Relaxed structures: Zr2CSn

In Zr2CSn, one C atom in 8 was replaced by B or N. All runs used one cell of 32 atoms, in which the atoms and the lattice relaxed.

N substituting for C in Zr2CSn (P63/mmc), 1 in 8, relaxed in PBE (VASP):
{"group": "P-3m1", "cell": {"a": 6.738, "c": 14.708}, "sites": [["C", "1b", 0, 0, 0.5], ["C", "3e", 0, 0.5, 0], ["C", "3f", 0, 0.5, 0.5], ["N", "1a", 0, 0, 0], ["Sn", "2d", "1/3", "2/3", 0.249], ["Sn", "6i", 0.1664, 0.3328, 0.7502], ["Zr", "2d", "1/3", "2/3", 0.5853], ["Zr", "2d", "1/3", "2/3", 0.9147], ["Zr", "6i", 0.1664, 0.3328, 0.0845], ["Zr", "6i", 0.1667, 0.3335, 0.4149]]}
